Relaxed structures: Sr5Au2Ag

In Sr5Au2Ag, one Au atom in 8 was replaced by Ni or In. All runs used one cell of 32 atoms, in which the atoms and the lattice relaxed.

Sr5Au2Ag (Fmmm), relaxed in r2SCAN:
{"group": "Fmmm", "cell": {"a": 11.831, "b": 11.87, "c": 15.674}, "sites": [["Ag", "8f", 0.25, 0.25, 0.25], ["Au", "8g", 0.1263, 0, 0], ["Au", "8h", 0, 0.1264, 0.5], ["Sr", "8e", 0.25, 0.25, 0], ["Sr", "16m", 0, 0.1688, 0.1401], ["Sr", "16n", 0.1687, 0, 0.3601]]}

Sr5Au2Ag (Fmmm), relaxed in HSE06:
{"group": "Fmmm", "cell": {"a": 11.968, "b": 12.015, "c": 15.795}, "sites": [["Ag", "8f", 0.25, 0.25, 0.25], ["Au", "8g", 0.1255, 0, 0], ["Au", "8h", 0, 0.1258, 0.5], ["Sr", "8e", 0.25, 0.25, 0], ["Sr", "16m", 0, 0.1682, 0.1398], ["Sr", "16n", 0.1682, 0, 0.3605]]}

Sr5Au2Ag (Fmmm), relaxed in HSE12s:
{"group": "Fmmm", "cell": {"a": 12.008, "b": 12.051, "c": 15.821}, "sites": [["Ag", "8f", 0.25, 0.25, 0.25], ["Au", "8g", 0.1257, 0, 0], ["Au", "8h", 0, 0.1259, 0.5], ["Sr", "8e", 0.25, 0.25, 0], ["Sr", "16m", 0, 0.1679, 0.1396], ["Sr", "16n", 0.1678, 0, 0.3607]]}

Ni substituting for Au in Sr5Au2Ag (Fmmm), 1 in 8, relaxed in r2SCAN:
{"group": "Cmm2", "cell": {"a": 11.854, "b": 15.701, "c": 11.727}, "sites": [["Ag", "4c", 0.25, 0.25, 0.0008], ["Ag", "4c", 0.25, 0.25, 0.5002], ["Au", "2a", 0, 0, 0.1244], ["Au", "2a", 0, 0, 0.3763], ["Au", "2b", 0, 0.5, 0.6375], ["Au", "4d", 0.1256, 0, 0.7501], ["Au", "4d", 0.1258, 0.5, 0.2497], ["Ni", "2b", 0, 0.5, 0.8592], ["Sr", "4d", 0.2476, 0.5, 0.998], ["Sr", "4d", 0.2489, 0.5, 0.5017], ["Sr", "4e", 0, 0.1394, 0.9204], ["Sr", "4e", 0, 0.14, 0.5809], ["Sr", "4e", 0, 0.3609, 0.4197], ["Sr", "4e", 0, 0.3629, 0.0745], ["Sr", "8f", 0.168, 0.3602, 0.753], ["Sr", "8f", 0.1692, 0.1402, 0.2497]]}

Ni substituting for Au in Sr5Au2Ag (Fmmm), 1 in 8, relaxed in PBEsol:
{"group": "Cmm2", "cell": {"a": 11.677, "b": 15.411, "c": 11.578}, "sites": [["Ag", "4c", 0.25, 0.25, 0.0007], ["Ag", "4c", 0.25, 0.25, 0.5001], ["Au", "2a", 0, 0, 0.1242], ["Au", "2a", 0, 0, 0.3762], ["Au", "2b", 0, 0.5, 0.6364], ["Au", "4d", 0.1255, 0, 0.7501], ["Au", "4d", 0.1255, 0.5, 0.2495], ["Ni", "2b", 0, 0.5, 0.8622], ["Sr", "4d", 0.2476, 0.5, 0.998], ["Sr", "4d", 0.2491, 0.5, 0.5015], ["Sr", "4e", 0, 0.1398, 0.9203], ["Sr", "4e", 0, 0.1404, 0.581], ["Sr", "4e", 0, 0.3607, 0.4197], ["Sr", "4e", 0, 0.363, 0.0739], ["Sr", "8f", 0.1677, 0.3603, 0.7533], ["Sr", "8f", 0.1693, 0.1403, 0.2496]]}

Ni substituting for Au in Sr5Au2Ag (Fmmm), 1 in 8, relaxed in HSE06:
{"group": "Cmm2", "cell": {"a": 11.992, "b": 15.785, "c": 11.892}, "sites": [["Ag", "4c", 0.25, 0.25, 0.0008], ["Ag", "4c", 0.25, 0.25, 0.5003], ["Au", "2a", 0, 0, 0.125], ["Au", "2a", 0, 0, 0.3758], ["Au", "2b", 0, 0.5, 0.636], ["Au", "4d", 0.1251, 0, 0.7502], ["Au", "4d", 0.1255, 0.5, 0.2494], ["Ni", "2b", 0, 0.5, 0.8614], ["Sr", "4d", 0.2481, 0.5, 0.9983], ["Sr", "4d", 0.2494, 0.5, 0.5015], ["Sr", "4e", 0, 0.139, 0.9196], ["Sr", "4e", 0, 0.1398, 0.5817], ["Sr", "4e", 0, 0.3613, 0.4184], ["Sr", "4e", 0, 0.3636, 0.0748], ["Sr", "8f", 0.1664, 0.3613, 0.7533], ["Sr", "8f", 0.1683, 0.1397, 0.2496]]}

Ni substituting for Au in Sr5Au2Ag (Fmmm), 1 in 8, relaxed in HSE12s:
{"group": "Cmm2", "cell": {"a": 12.026, "b": 15.803, "c": 11.938}, "sites": [["Ag", "4c", 0.25, 0.25, 0.0008], ["Ag", "4c", 0.25, 0.25, 0.5004], ["Au", "2a", 0, 0, 0.1248], ["Au", "2a", 0, 0, 0.3759], ["Au", "2b", 0, 0.5, 0.6351], ["Au", "4d", 0.1253, 0, 0.7503], ["Au", "4d", 0.1256, 0.5, 0.2493], ["Ni", "2b", 0, 0.5, 0.8625], ["Sr", "4d", 0.2482, 0.5, 0.9984], ["Sr", "4d", 0.2494, 0.5, 0.5014], ["Sr", "4e", 0, 0.1389, 0.9191], ["Sr", "4e", 0, 0.1397, 0.5822], ["Sr", "4e", 0, 0.3614, 0.4178], ["Sr", "4e", 0, 0.3637, 0.0754], ["Sr", "8f", 0.1658, 0.3617, 0.7533], ["Sr", "8f", 0.1679, 0.1396, 0.2496]]}

In substituting for Au in Sr5Au2Ag (Fmmm), 1 in 8, relaxed in r2SCAN:
{"group": "Cmm2", "cell": {"a": 11.906, "b": 15.782, "c": 11.901}, "sites": [["Ag", "4c", 0.25, 0.25, 0.0017], ["Ag", "4c", 0.25, 0.25, 0.4992], ["Au", "2a", 0, 0, 0.1242], ["Au", "2a", 0, 0, 0.3763], ["Au", "2b", 0, 0.5, 0.6244], ["Au", "4d", 0.1255, 0, 0.7487], ["Au", "4d", 0.1262, 0.5, 0.2501], ["In", "2b", 0, 0.5, 0.8738], ["Sr", "4d", 0.2472, 0, 0.0014], ["Sr", "4d", 0.2477, 0.5, 0.4991], ["Sr", "4e", 0, 0.1387, 0.5794], ["Sr", "4e", 0, 0.14, 0.917], ["Sr", "4e", 0, 0.3555, 0.0875], ["Sr", "4e", 0, 0.36, 0.4196], ["Sr", "8f", 0.1681, 0.1398, 0.2517], ["Sr", "8f", 0.1719, 0.3576, 0.7468]]}

In substituting for Au in Sr5Au2Ag (Fmmm), 1 in 8, relaxed in PBEsol:
{"group": "Cmm2", "cell": {"a": 11.737, "b": 15.482, "c": 11.742}, "sites": [["Ag", "4c", 0.25, 0.25, 0.0012], ["Ag", "4c", 0.25, 0.25, 0.4988], ["Au", "2a", 0, 0, 0.1248], ["Au", "2a", 0, 0, 0.3756], ["Au", "2b", 0, 0.5, 0.6252], ["Au", "4d", 0.1248, 0, 0.7489], ["Au", "4d", 0.1254, 0.5, 0.2503], ["In", "2b", 0, 0.5, 0.874], ["Sr", "4d", 0.2467, 0, 0.0014], ["Sr", "4d", 0.2485, 0.5, 0.4993], ["Sr", "4e", 0, 0.1392, 0.5793], ["Sr", "4e", 0, 0.1406, 0.917], ["Sr", "4e", 0, 0.3551, 0.0882], ["Sr", "4e", 0, 0.3599, 0.42], ["Sr", "8f", 0.1684, 0.14, 0.2516], ["Sr", "8f", 0.1725, 0.3574, 0.7463]]}

In substituting for Au in Sr5Au2Ag (Fmmm), 1 in 8, relaxed in HSE06:
{"group": "Cmm2", "cell": {"a": 12.035, "b": 15.916, "c": 12.043}, "sites": [["Ag", "4c", 0.25, 0.25, 0.0013], ["Ag", "4c", 0.25, 0.25, 0.4995], ["Au", "2a", 0, 0, 0.1251], ["Au", "2a", 0, 0, 0.3754], ["Au", "2b", 0, 0.5, 0.6253], ["Au", "4d", 0.1245, 0, 0.7489], ["Au", "4d", 0.125, 0.5, 0.2502], ["In", "2b", 0, 0.5, 0.8732], ["Sr", "4d", 0.2478, 0.5, 0.4994], ["Sr", "4d", 0.2479, 0, 0.0011], ["Sr", "4e", 0, 0.1385, 0.5798], ["Sr", "4e", 0, 0.1394, 0.9166], ["Sr", "4e", 0, 0.356, 0.0876], ["Sr", "4e", 0, 0.3603, 0.4191], ["Sr", "8f", 0.1678, 0.1394, 0.2515], ["Sr", "8f", 0.1713, 0.358, 0.747]]}

In substituting for Au in Sr5Au2Ag (Fmmm), 1 in 8, relaxed in HSE12s:
{"group": "Cmm2", "cell": {"a": 12.075, "b": 15.944, "c": 12.078}, "sites": [["Ag", "4c", 0.25, 0.25, 0.0013], ["Ag", "4c", 0.25, 0.25, 0.4994], ["Au", "2a", 0, 0, 0.125], ["Au", "2a", 0, 0, 0.3754], ["Au", "2b", 0, 0.5, 0.6257], ["Au", "4d", 0.1245, 0, 0.7489], ["Au", "4d", 0.1251, 0.5, 0.2503], ["In", "2b", 0, 0.5, 0.873], ["Sr", "4d", 0.2479, 0.5, 0.4994], ["Sr", "4d", 0.2479, 0, 0.001], ["Sr", "4e", 0, 0.1384, 0.5801], ["Sr", "4e", 0, 0.1394, 0.9163], ["Sr", "4e", 0, 0.3564, 0.0878], ["Sr", "4e", 0, 0.3605, 0.4188], ["Sr", "8f", 0.1674, 0.1392, 0.2515], ["Sr", "8f", 0.1711, 0.3581, 0.747]]}
